Relaxed structures: TiCu2Al

The amount of Re in TiCu2Al was varied, by putting it in place of one Cu atom in cells of 32, 16 and 8 atoms. In each cell the atoms and the lattice relaxed.

TiCu2Al (Fm-3m), relaxed in r2SCAN+rVV10 (our DFT code):
{"group": "Fm-3m", "cell": {"a": 5.965}, "sites": [["Al", "4b", 0, 0, 0.5], ["Cu", "8c", 0.25, 0.25, 0.25], ["Ti", "4a", 0, 0, 0]]}

TiCu2Al (Fm-3m), relaxed in HSE12s+SOC (our DFT code):
{"group": "Fm-3m", "cell": {"a": 6.008}, "sites": [["Al", "4b", 0, 0, 0.5], ["Cu", "8c", 0.25, 0.25, 0.25], ["Ti", "4a", 0, 0, 0]]}

Re substituting for Cu in TiCu2Al (Fm-3m), 6.25% Re, relaxed in r2SCAN (our DFT code):
{"group": "F-43m", "cell": {"a": 11.996}, "sites": [["Al", "16e", 0.1248, 0.1248, 0.3752], ["Al", "16e", 0.1262, 0.1262, 0.8738], ["Cu", "4b", 0, 0, 0.5], ["Cu", "4c", 0.25, 0.25, 0.25], ["Cu", "4d", 0.25, 0.25, 0.75], ["Cu", "24f", 0, 0, 0.2456], ["Cu", "24g", 0.0016, 0.25, 0.75], ["Re", "4a", 0, 0, 0], ["Ti", "16e", 0.1238, 0.1238, 0.6238], ["Ti", "16e", 0.1259, 0.1259, 0.1259]]}

Re substituting for Cu in TiCu2Al (Fm-3m), 6.25% Re, relaxed in PBEsol (our DFT code):
{"group": "F-43m", "cell": {"a": 11.948}, "sites": [["Al", "16e", 0.1248, 0.1248, 0.3752], ["Al", "16e", 0.1263, 0.1263, 0.8737], ["Cu", "4b", 0, 0, 0.5], ["Cu", "4c", 0.25, 0.25, 0.25], ["Cu", "4d", 0.25, 0.25, 0.75], ["Cu", "24f", 0, 0, 0.2453], ["Cu", "24g", 0.0016, 0.25, 0.75], ["Re", "4a", 0, 0, 0], ["Ti", "16e", 0.1237, 0.1237, 0.6237], ["Ti", "16e", 0.126, 0.126, 0.126]]}

Re substituting for Cu in TiCu2Al (Fm-3m), 6.25% Re, relaxed in r2SCAN+rVV10 (our DFT code):
{"group": "F-43m", "cell": {"a": 11.965}, "sites": [["Al", "16e", 0.1248, 0.1248, 0.3752], ["Al", "16e", 0.1262, 0.1262, 0.8738], ["Cu", "4b", 0, 0, 0.5], ["Cu", "4c", 0.25, 0.25, 0.25], ["Cu", "4d", 0.25, 0.25, 0.75], ["Cu", "24f", 0, 0, 0.2456], ["Cu", "24g", 0.0016, 0.25, 0.75], ["Re", "4a", 0, 0, 0], ["Ti", "16e", 0.1238, 0.1238, 0.6238], ["Ti", "16e", 0.126, 0.126, 0.126]]}

Re substituting for Cu in TiCu2Al (Fm-3m), 6.25% Re, relaxed in HSE06 (our DFT code):
{"group": "F-43m", "cell": {"a": 12.044}, "sites": [["Al", "16e", 0.125, 0.125, 0.375], ["Al", "16e", 0.1258, 0.1258, 0.8742], ["Cu", "4b", 0, 0, 0.5], ["Cu", "4c", 0.25, 0.25, 0.25], ["Cu", "4d", 0.25, 0.25, 0.75], ["Cu", "24f", 0, 0, 0.2461], ["Cu", "24g", 0.0014, 0.25, 0.75], ["Re", "4a", 0, 0, 0], ["Ti", "16e", 0.1239, 0.1239, 0.6239], ["Ti", "16e", 0.1249, 0.1249, 0.1249]]}

Re substituting for Cu in TiCu2Al (Fm-3m), 12.5% Re, relaxed in r2SCAN (our DFT code):
{"group": "P-43m", "cell": {"a": 6.012}, "sites": [["Al", "4e", 0.2481, 0.2481, 0.7519], ["Cu", "1a", 0, 0, 0], ["Cu", "3c", 0, 0.5, 0.5], ["Cu", "3d", 0, 0, 0.5], ["Re", "1b", 0.5, 0.5, 0.5], ["Ti", "4e", 0.2486, 0.2486, 0.2486]]}

Re substituting for Cu in TiCu2Al (Fm-3m), 12.5% Re, relaxed in PBEsol (our DFT code):
{"group": "P-43m", "cell": {"a": 5.987}, "sites": [["Al", "4e", 0.2478, 0.2478, 0.7522], ["Cu", "1a", 0, 0, 0], ["Cu", "3c", 0, 0.5, 0.5], ["Cu", "3d", 0, 0, 0.5], ["Re", "1b", 0.5, 0.5, 0.5], ["Ti", "4e", 0.2486, 0.2486, 0.2486]]}

Re substituting for Cu in TiCu2Al (Fm-3m), 12.5% Re, relaxed in r2SCAN+rVV10 (our DFT code):
{"group": "P-43m", "cell": {"a": 5.996}, "sites": [["Al", "4e", 0.248, 0.248, 0.752], ["Cu", "1a", 0, 0, 0], ["Cu", "3c", 0, 0.5, 0.5], ["Cu", "3d", 0, 0, 0.5], ["Re", "1b", 0.5, 0.5, 0.5], ["Ti", "4e", 0.2485, 0.2485, 0.2485]]}

Re substituting for Cu in TiCu2Al (Fm-3m), 12.5% Re, relaxed in HSE06 (our DFT code):
{"group": "P-43m", "cell": {"a": 6.036}, "sites": [["Al", "4e", 0.2485, 0.2485, 0.7515], ["Cu", "1a", 0, 0, 0], ["Cu", "3c", 0, 0.5, 0.5], ["Cu", "3d", 0, 0, 0.5], ["Re", "1b", 0.5, 0.5, 0.5], ["Ti", "4e", 0.2509, 0.2509, 0.2509]]}

Re substituting for Cu in TiCu2Al (Fm-3m), 25% Re, relaxed in r2SCAN (our DFT code):
8
Lattice="-3.0239 -3.0239 0 -3.0239 3.0239 0 0 0 -6.0247" pbc="T T T"
Re -1.512 -1.512 -4.519
Cu -1.512 1.512 -4.519
Ti -3.024 0 -2.99
Al 0 0 -3.008
Cu -1.512 -1.512 -1.506
Cu -1.512 1.512 -1.506
Al -3.024 0 -0.005
Ti 0 0 -0.022

Re substituting for Cu in TiCu2Al (Fm-3m), 25% Re, relaxed in PBEsol (our DFT code):
8
Lattice="-3.0126 -3.0126 0 -3.0126 3.0126 0 0 0 -5.9939" pbc="T T T"
Re -1.506 -1.506 -4.495
Cu -1.506 1.506 -4.495
Ti -3.013 0 -2.977
Al 0 0 -2.987
Cu -1.506 -1.506 -1.498
Cu -1.506 1.506 -1.498
Al -3.013 0 -0.009
Ti 0 0 -0.02

Re substituting for Cu in TiCu2Al (Fm-3m), 25% Re, relaxed in r2SCAN+rVV10 (our DFT code):
8
Lattice="-3.0156 -3.0156 0 -3.0156 3.0156 0 0 0 -6.0108" pbc="T T T"
Re -1.508 -1.508 -4.508
Cu -1.508 1.508 -4.508
Ti -3.016 0 -2.981
Al 0 0 -2.999
Cu -1.508 -1.508 -1.503
Cu -1.508 1.508 -1.503
Al -3.016 0 -0.006
Ti 0 0 -0.024

Re substituting for Cu in TiCu2Al (Fm-3m), 25% Re, relaxed in HSE12s+SOC (our DFT code):
8
Lattice="-3.0414 -3.0414 0 -3.0414 3.0414 0 0 0 -6.0316" pbc="T T T"
Al -3.041 0 -6.014
Ti 0 0 -6.027
Re -1.521 -1.521 -4.524
Cu -1.521 1.521 -4.524
Ti -3.041 0 -3.02
Al 0 0 -3.034
Cu -1.521 -1.521 -1.508
Cu -1.521 1.521 -1.508

Re substituting for Cu in TiCu2Al (Fm-3m), 25% Re, relaxed in HSE06 (our DFT code):
8
Lattice="-3.0368 -3.0368 0 -3.0368 3.0368 0 0 0 -6.0332" pbc="T T T"
Al -3.037 0 -6.021
Re -1.518 -1.518 -4.525
Cu -1.518 1.518 -4.525
Ti -3.037 0 -3.011
Al 0 0 -3.029
Cu -1.518 -1.518 -1.508
Cu -1.518 1.518 -1.508
Ti 0 0 -0.005

Re substituting for Cu in TiCu2Al (Fm-3m), 25% Re, relaxed in LDA (SIESTA):
8
Lattice="-2.9806 -2.9806 0 -2.9806 2.9806 0 0 0 -5.9435" pbc="T T T"
Re -1.49 -1.49 -4.458
Cu -1.49 1.49 -4.458
Al 0 0 -2.958
Ti -2.981 0 -2.945
Cu -1.49 -1.49 -1.486
Cu -1.49 1.49 -1.486
Al -2.981 0 -0.014
Ti 0 0 -0.027
